Magnetic moments of BaSrV3O9 (Cc)

The starting structure is that of Sr2V3O9 (Cc), with the Sr on one of its sites replaced by Ba.

Method
VASP relaxed the atoms and the lattice in PBE+U, with PBE PAW potentials (O, V_pv, Sr_sv, Ba_sv_GW), a 520 eV cutoff, Gaussian smearing of 0.05 eV, U = 3.25 eV on V d and 4×4×4 k-points along the computed cell's own vectors. r2SCAN was run once at that geometry, with no U, from the same starting spins. The spins are collinear and spin–orbit coupling is left out, so no moment has an orbital part. An atom's moment is the part within a sphere round it, so the atoms' moments needn't add up to the cell's. In a test, such moments on V to Ni lay typically 0.2 to 0.4 μB from measured ordered moments. In a test, a search of spin orders like the one below ended with antiparallel spins for three in four known antiferromagnets, and with parallel ones for seven in eight ferromagnets.

Computing times, on virtual CPUs of a shared Intel Xeon server
Method | k-points | Work | Runs | Total CPU time
PBE+U (VASP) | 4×4×4 | 1 cell of 28 atoms, relaxed | 3 | 5.2 h
r2SCAN (VASP) | 4×4×4 | 1 cell of 28 atoms, fixed geometry | 1 | 4 h
A total includes any relaxation, mostly from another method's geometry, and further runs for band edges, spin states, other properties or references, whose cells and meshes can differ.

The PBE+U formation energy is against the pure elements, each relaxed by the same method but with no U on V. It includes the fitted corrections of Wang et al. (2021) that the Materials Project uses: −0.687 eV for each O and −1.700 eV for each V. In a test on known compounds, such values lay typically 0.05 eV per atom from measured enthalpies, and over 0.18 in one case of ten. It doesn't show whether the crystal is stable against other compounds.

Results
Property | Method and value
Net spin moment of the 28-atom cell | PBE+U gives 2.00 μB, r2SCAN gives 2.00 μB
Formation energy | PBE+U gives −2.823 eV/atom
Volume | PBE+U gives 14.35 Å³ per atom

In PBE+U the state given has parallel spins, and a gap at the computed k-points. Its spins started with sizes of 3 μB on V. The crystal was first relaxed from a start with parallel spins, and one other pattern of signs was then tried at that geometry. The first state is the one given. The other had antiparallel spins that cancel, and lay within 1 meV per atom of V of it, above or below. So small a difference leaves the true order open. The relaxation kept the symmetry of the atoms and their starting spins. Any distortions of under 0.02 Å were then averaged out.

Structure
The crystal is monoclinic, Cc (No. 9), with a = 7.800 Å, b = 16.627 Å, c = 7.135 Å, β = 119.7°. These and the sites are of the conventional cell, and the computed one has 28 atoms.

Element | Site | Position | Spin moment in PBE+U (μB) | Spin moment in r2SCAN (μB)
O | 4a | 0.1565, 0.0222, 0.7112 | 0.00 | 0.00
O | 4a | 0.3432, 0.4788, 0.2889 | 0.00 | 0.00
O | 4a | 0.3951, 0.0945, 0.5275 | 0.00 | 0.00
O | 4a | 0.1060, 0.4067, 0.4705 | 0.00 | 0.00
O | 4a | 0.1678, 0.2782, 0.2234 | 0.00 | 0.00
O | 4a | 0.3361, 0.2205, 0.7819 | 0.00 | 0.00
O | 4a | 0.4996, 0.2153, 0.2426 | −0.10 | −0.12
O | 4a | 0.3491, 0.3600, 0.0139 | 0.00 | 0.00
O | 4a | 0.1482, 0.1395, 0.9889 | 0.00 | 0.00
V | 4a | 0.4998, 0.4188, 0.2510 | 0.02 | 0.03
V | 4a | 0.0014, 0.3430, 0.2502 | 0.02 | 0.03
V | 4a | 0.2796, 0.2456, 0.0297 | 1.03 | 1.00
Sr | 4a | 0.0025, 0.5494, 0.2523 | 0.00 | 0.00
Ba | 4a | 0.4997, 0.6264, 0.2519 | 0.00 | 0.00